Relaxed structures: RbLi4La

A uniaxial stress strained RbLi4La along [0001]. Positive strain is tensile. Indices refer to the conventional cell of the ordered crystal (P6/mmm). The atoms and the rest of the lattice relaxed, so that the only stress is the imposed one.

RbLi4La (P6/mmm), relaxed in PBEsol (VASP):
{"group": "P6/mmm", "cell": {"a": 5.222, "c": 8.857}, "sites": [["La", "1a", 0, 0, 0], ["Li", "4h", "1/3", "2/3", 0.1754], ["Rb", "1b", 0, 0, 0.5]]}

RbLi4La (P6/mmm), -1% uniaxial strain along [0001], relaxed in PBEsol (VASP):
{"group": "P6/mmm", "cell": {"a": 5.231, "c": 8.768}, "sites": [["La", "1a", 0, 0, 0], ["Li", "4h", "1/3", "2/3", 0.1762], ["Rb", "1b", 0, 0, 0.5]]}

RbLi4La (P6/mmm), -2% uniaxial strain along [0001], relaxed in PBEsol (VASP):
{"group": "P6/mmm", "cell": {"a": 5.241, "c": 8.68}, "sites": [["La", "1a", 0, 0, 0], ["Li", "4h", "1/3", "2/3", 0.1767], ["Rb", "1b", 0, 0, 0.5]]}

RbLi4La (P6/mmm), -3% uniaxial strain along [0001], relaxed in PBEsol (VASP):
{"group": "P6/mmm", "cell": {"a": 5.251, "c": 8.591}, "sites": [["La", "1a", 0, 0, 0], ["Li", "4h", "1/3", "2/3", 0.1774], ["Rb", "1b", 0, 0, 0.5]]}

RbLi4La (P6/mmm), -3% uniaxial strain along [0001], other dimensions held, relaxed in PBEsol (VASP):
{"group": "P6/mmm", "cell": {"a": 5.222, "c": 8.591}, "sites": [["La", "1a", 0, 0, 0], ["Li", "4h", "1/3", "2/3", 0.1783], ["Rb", "1b", 0, 0, 0.5]]}
